Hexagonal ScTi6SnGe5 from first principles

This crystal was derived from ScMn6Sn6 (P6/mmm) by replacing Mn by Ti, then replacing 83.3% of the Sn by Ge in an ordered pattern.

Quantum ESPRESSO relaxed the cell in PBE, with PseudoDojo 0.4.1 norm-conserving PBE pseudopotentials, cutoffs of 80 Ry for the orbitals and 320 Ry for the density, and Gaussian smearing of 0.1 eV. A copy was also relaxed with the machine-learned potential MACE-MPA-0 and AM05 (VASP).

Computing times, on virtual CPUs of a shared server
Method | k-points | One run
PBE (Quantum ESPRESSO) | 6×6×3 | 2.8 min on 8 CPUs
AM05 (VASP) | 6×6×3 | not given
MACE-MPA-0 | n/a | under 1 s on 1 CPU
One run is the wall time to compute the 13-atom cell from scratch, at fixed geometry with those k-points, plus any analysis of its bands, orbitals and charges, which differs between methods.

The density of states is a broadened average over interpolated bands, and can be 20% or more from the value at the Fermi level itself.

The crystal is hexagonal (P-6m2). Its primitive cell in POSCAR format:
ScTi6SnGe5
1.0
5.4531 0 0
-2.7266 4.7226 0
0 0 9.1358
Sc Ti Ge Sn
1 6 5 1
Direct
0 0 0
0.5014 0.0029 0.7593
0.5014 0.4986 0.7593
0.9971 0.4986 0.7593
0.5014 0.0029 0.2407
0.5014 0.4986 0.2407
0.9971 0.4986 0.2407
0 0 0.7051
0 0 0.2949
0.6667 0.3333 0.5
0.3333 0.6667 0
0.6667 0.3333 0
0.3333 0.6667 0.5

At 0 K, MACE-MPA-0 finds no imaginary vibration in a supercell of 52 atoms.

Method | Formation energy (eV/atom) | Volume per atom (Å³) | Bulk modulus (GPa) | Density of states within 0.4 eV of E_F (states/eV per atom)
PBE | −0.495 | 18.10 | n/a | 0.88
MACE-MPA-0 | −0.515 | 17.69 | 103 | n/a
AM05 | −0.559 | 17.38 | n/a | 0.85

It has no band gap in PBE, and the states at the Fermi level are mainly Ti d.